Computed properties of HfV4Mo (Cmmm)

HfV4Mo was derived from V5Mo (Cmmm) by replacing 20% of the V by Ti in an ordered pattern, then replacing Ti by Hf.

Method
We optimised the atoms and lattice with plane-wave r2SCAN, keeping the symmetry. For comparison we relaxed it with the hybrid HISS, PBEsol and the machine-learned potential PET-OMat-S.

Computing times, on virtual CPUs of a shared AMD EPYC server
Method | k-points | One run
r2SCAN | 10×10×13 | 1.7 min on 1 CPU
PBEsol | 10×10×13 | 52 s on 1 CPU
r2SCAN+rVV10 | 10×10×13 | 60 s on 1 CPU
HISS | 8×8×11 | 43 s on 8 CPUs
PET-OMat-S | n/a | under 1 s on 1 CPU
One run is the wall time to compute the 6-atom cell from scratch, at fixed geometry with those k-points, plus any analysis of its bands, orbitals and charges, which differs between methods.

HISS tends to make a metal's bands too wide and its moments too large, so a GGA is often nearer to measurement. HISS is a doubly range-separated hybrid on PBE, with exact exchange only at middle range. The density of states is a broadened average over interpolated bands, and can be 20% or more from the value at the Fermi level itself.

Structure
The crystal is orthorhombic (Cmmm). Its primitive cell in POSCAR format:
HfV4Mo
1.0
2.2223 -6.527 0
2.2223 6.527 0
0 0 3.1151
Hf V Mo
1 4 1
Direct
0 0 0
0.6669 0.3331 0
0.3331 0.6669 0
0.8145 0.1855 0.5
0.1855 0.8145 0.5
0.5 0.5 0.5

Properties
Property | r2SCAN | HISS | PBEsol | PET-OMat-S
Formation energy (eV/atom) | 0.055 | n/a | 0.052 | 0.053
Volume per atom (Å³) | 15.06 | 14.88 | 14.69 | 15.25
Bulk modulus (GPa) | 176 | n/a | 181 | 160
Density of states at E_F (states/eV per atom) | 1.15 | 0.73 | 1.24 | n/a
Shear modulus (GPa) | 61 | n/a | 62 | 43
Debye temperature from elasticity (K) | 358 | n/a | 359 | 300
Highest phonon at Γ (cm⁻¹) | n/a | n/a | 279 | 273

It has no band gap in r2SCAN, and the states at the Fermi level are mainly V d. It has none in HISS either.

Stability
At 0 K, PBEsol finds no imaginary vibration at the zone centre. In r2SCAN it is unstable against its elements.